Relaxed structures: Ge2Sn2STe3

In Ge2Sn2STe3, every Ge atom was replaced by Mg, Cd or Hg. Each began in the structure of Ge2Sn2STe3, and the atoms and the lattice relaxed within its symmetry.

Ge2Sn2STe3 (Pmmm), unstable to distortion according to a learned potential, relaxed in PBEsol (GPAW):
{"group": "Pmmm", "cell": {"a": 4.195, "b": 6.032, "c": 8.392}, "sites": [["Ge", "1a", 0, 0, 0], ["Ge", "1c", 0, 0, 0.5], ["S", "1g", 0, 0.5, 0.5], ["Sn", "2t", 0.5, 0.5, 0.2726], ["Te", "1e", 0, 0.5, 0], ["Te", "2s", 0.5, 0, 0.2508]]}

Hg2Sn2STe3 (Pmmm), unstable to distortion according to a learned potential, relaxed in PBEsol (GPAW):
{"group": "Pmmm", "cell": {"a": 4.194, "b": 6.14, "c": 8.433}, "sites": [["Hg", "1a", 0, 0, 0], ["Hg", "1c", 0, 0, 0.5], ["S", "1g", 0, 0.5, 0.5], ["Sn", "2t", 0.5, 0.5, 0.2761], ["Te", "1e", 0, 0.5, 0], ["Te", "2s", 0.5, 0, 0.257]]}

Cd2Sn2STe3 (Pmmm), held on the lattice of Ge2Sn2STe3, relaxed in PBEsol (GPAW):
{"group": "Pmmm", "cell": {"a": 4.193, "b": 6.039, "c": 8.379}, "sites": [["Cd", "1a", 0, 0, 0], ["Cd", "1c", 0, 0, 0.5], ["S", "1g", 0, 0.5, 0.5], ["Sn", "2t", 0.5, 0.5, 0.274], ["Te", "1e", 0, 0.5, 0], ["Te", "2s", 0.5, 0, 0.2555]]}
